Relaxed structures: ZrNi3Ge2

One point defect at a time was put into ZrNi3Ge2: Ni vacancy (7-fold site); Zr-on-Ni antisite (7-fold site); Zr vacancy. The perfect cell has 36 atoms. Its lattice was held, and the atoms relaxed.

ZrNi3Ge2 (P63/mmc), relaxed in r2SCAN+rVV10:
{"group": "P6_3/mmc", "cell": {"a": 3.948, "c": 12.12}, "sites": [["Ge", "4f", "1/3", "2/3", 0.6079], ["Ni", "2a", 0, 0, 0], ["Ni", "4f", "1/3", "2/3", 0.0936], ["Zr", "2b", 0, 0, 0.25]]}

A neutral Ni vacancy (7-fold site) in ZrNi3Ge2 (P63/mmc), 36-atom cell, relaxed in r2SCAN:
{"group": "P31m", "cell": {"a": 6.856, "c": 12.175}, "sites": [["Ge", "1a", 0, 0, 0.6055], ["Ge", "1a", 0, 0, 0.8971], ["Ge", "2b", "1/3", "2/3", 0.6076], ["Ge", "2b", "1/3", "2/3", 0.8915], ["Ge", "3c", 0, 0.3091, 0.1048], ["Ge", "3c", 0, 0.3311, 0.393], ["Ni", "1a", 0, 0, 0.4012], ["Ni", "2b", "1/3", "2/3", 0.0923], ["Ni", "2b", "1/3", "2/3", 0.4036], ["Ni", "3c", 0, 0.3342, 0.5938], ["Ni", "3c", 0, 0.3344, 0.9085], ["Ni", "3c", 0, 0.6681, 0.4989], ["Ni", "3c", 0, 0.6736, 0.0053], ["Zr", "3c", 0, 0.6576, 0.2483], ["Zr", "3c", 0, 0.6703, 0.751]]}

A neutral Ni vacancy (7-fold site) in ZrNi3Ge2 (P63/mmc), 36-atom cell, relaxed in PBEsol:
{"group": "P31m", "cell": {"a": 6.847, "c": 12.022}, "sites": [["Ge", "1a", 0, 0, 0.6045], ["Ge", "1a", 0, 0, 0.8981], ["Ge", "2b", "1/3", "2/3", 0.6088], ["Ge", "2b", "1/3", "2/3", 0.8903], ["Ge", "3c", 0, 0.3069, 0.1055], ["Ge", "3c", 0, 0.3311, 0.3927], ["Ni", "1a", 0, 0, 0.3978], ["Ni", "2b", "1/3", "2/3", 0.0933], ["Ni", "2b", "1/3", "2/3", 0.4031], ["Ni", "3c", 0, 0.3349, 0.5956], ["Ni", "3c", 0, 0.3349, 0.9073], ["Ni", "3c", 0, 0.6692, 0.4989], ["Ni", "3c", 0, 0.6732, 0.0048], ["Zr", "3c", 0, 0.6564, 0.2485], ["Zr", "3c", 0, 0.672, 0.7512]]}

A neutral Ni vacancy (7-fold site) in ZrNi3Ge2 (P63/mmc), 36-atom cell, relaxed in r2SCAN+rVV10:
{"group": "P31m", "cell": {"a": 6.839, "c": 12.12}, "sites": [["Ge", "1a", 0, 0, 0.6056], ["Ge", "1a", 0, 0, 0.8974], ["Ge", "2b", "1/3", "2/3", 0.6078], ["Ge", "2b", "1/3", "2/3", 0.8914], ["Ge", "3c", 0, 0.3083, 0.1049], ["Ge", "3c", 0, 0.331, 0.393], ["Ni", "1a", 0, 0, 0.4011], ["Ni", "2b", "1/3", "2/3", 0.0925], ["Ni", "2b", "1/3", "2/3", 0.4036], ["Ni", "3c", 0, 0.3343, 0.594], ["Ni", "3c", 0, 0.3345, 0.9083], ["Ni", "3c", 0, 0.6681, 0.4989], ["Ni", "3c", 0, 0.6732, 0.0051], ["Zr", "3c", 0, 0.6575, 0.2483], ["Zr", "3c", 0, 0.6705, 0.7511]]}

A neutral Zr-on-Ni antisite (7-fold site) in ZrNi3Ge2 (P63/mmc), 36-atom cell, relaxed in r2SCAN:
{"group": "P31m", "cell": {"a": 6.856, "c": 12.175}, "sites": [["Ge", "1a", 0, 0, 0.6099], ["Ge", "1a", 0, 0, 0.8302], ["Ge", "2b", "1/3", "2/3", 0.6043], ["Ge", "2b", "1/3", "2/3", 0.8976], ["Ge", "3c", 0, 0.3372, 0.3957], ["Ge", "3c", 0, 0.3511, 0.1245], ["Ni", "1a", 0, 0, 0.408], ["Ni", "2b", "1/3", "2/3", 0.0972], ["Ni", "2b", "1/3", "2/3", 0.408], ["Ni", "3c", 0, 0.3091, 0.9086], ["Ni", "3c", 0, 0.3302, 0.5949], ["Ni", "3c", 0, 0.6367, 0.9992], ["Ni", "3c", 0, 0.6665, 0.5022], ["Zr", "1a", 0, 0, 0.0472], ["Zr", "3c", 0, 0.6371, 0.7495], ["Zr", "3c", 0, 0.6802, 0.2555]]}

A neutral Zr-on-Ni antisite (7-fold site) in ZrNi3Ge2 (P63/mmc), 36-atom cell, relaxed in PBEsol:
{"group": "P31m", "cell": {"a": 6.847, "c": 12.022}, "sites": [["Ge", "1a", 0, 0, 0.6091], ["Ge", "1a", 0, 0, 0.8281], ["Ge", "2b", "1/3", "2/3", 0.6043], ["Ge", "2b", "1/3", "2/3", 0.8978], ["Ge", "3c", 0, 0.3372, 0.395], ["Ge", "3c", 0, 0.35, 0.125], ["Ni", "1a", 0, 0, 0.4068], ["Ni", "2b", "1/3", "2/3", 0.0997], ["Ni", "2b", "1/3", "2/3", 0.4056], ["Ni", "3c", 0, 0.3085, 0.908], ["Ni", "3c", 0, 0.33, 0.5965], ["Ni", "3c", 0, 0.6367, 0.9997], ["Ni", "3c", 0, 0.666, 0.5022], ["Zr", "1a", 0, 0, 0.0466], ["Zr", "3c", 0, 0.6365, 0.75], ["Zr", "3c", 0, 0.6803, 0.2552]]}

A neutral Zr-on-Ni antisite (7-fold site) in ZrNi3Ge2 (P63/mmc), 36-atom cell, relaxed in r2SCAN+rVV10:
{"group": "P31m", "cell": {"a": 6.839, "c": 12.12}, "sites": [["Ge", "1a", 0, 0, 0.61], ["Ge", "1a", 0, 0, 0.8301], ["Ge", "2b", "1/3", "2/3", 0.6042], ["Ge", "2b", "1/3", "2/3", 0.8975], ["Ge", "3c", 0, 0.3372, 0.3956], ["Ge", "3c", 0, 0.3511, 0.1245], ["Ni", "1a", 0, 0, 0.4081], ["Ni", "2b", "1/3", "2/3", 0.0974], ["Ni", "2b", "1/3", "2/3", 0.4076], ["Ni", "3c", 0, 0.3091, 0.9086], ["Ni", "3c", 0, 0.3301, 0.5951], ["Ni", "3c", 0, 0.6369, 0.9993], ["Ni", "3c", 0, 0.6664, 0.5022], ["Zr", "1a", 0, 0, 0.0473], ["Zr", "3c", 0, 0.6371, 0.7496], ["Zr", "3c", 0, 0.6802, 0.2555]]}

A neutral Zr vacancy in ZrNi3Ge2 (P63/mmc), 36-atom cell, relaxed in r2SCAN:
{"group": "P-62m", "cell": {"a": 6.856, "c": 12.175}, "sites": [["Ge", "6i", 0, 0.333, 0.3598], ["Ge", "6i", 0, 0.6892, 0.131], ["Ni", "2e", 0, 0, 0.2415], ["Ni", "4h", "1/3", "2/3", 0.2499], ["Ni", "6i", 0, 0.3501, 0.163], ["Ni", "6i", 0, 0.6671, 0.3372], ["Zr", "1b", 0, 0, 0.5], ["Zr", "2c", "1/3", "2/3", 0], ["Zr", "2d", "1/3", "2/3", 0.5]]}

A neutral Zr vacancy in ZrNi3Ge2 (P63/mmc), 36-atom cell, relaxed in PBEsol:
{"group": "P-62m", "cell": {"a": 6.847, "c": 12.022}, "sites": [["Ge", "6i", 0, 0.3331, 0.3605], ["Ge", "6i", 0, 0.6919, 0.1292], ["Ni", "2e", 0, 0, 0.2414], ["Ni", "4h", "1/3", "2/3", 0.2495], ["Ni", "6i", 0, 0.3521, 0.1613], ["Ni", "6i", 0, 0.6671, 0.3377], ["Zr", "1b", 0, 0, 0.5], ["Zr", "2c", "1/3", "2/3", 0], ["Zr", "2d", "1/3", "2/3", 0.5]]}

A neutral Zr vacancy in ZrNi3Ge2 (P63/mmc), 36-atom cell, relaxed in r2SCAN+rVV10:
{"group": "P-62m", "cell": {"a": 6.839, "c": 12.12}, "sites": [["Ge", "6i", 0, 0.3329, 0.3599], ["Ge", "6i", 0, 0.6906, 0.1301], ["Ni", "2e", 0, 0, 0.2413], ["Ni", "4h", "1/3", "2/3", 0.2498], ["Ni", "6i", 0, 0.351, 0.1627], ["Ni", "6i", 0, 0.667, 0.3369], ["Zr", "1b", 0, 0, 0.5], ["Zr", "2c", "1/3", "2/3", 0], ["Zr", "2d", "1/3", "2/3", 0.5]]}
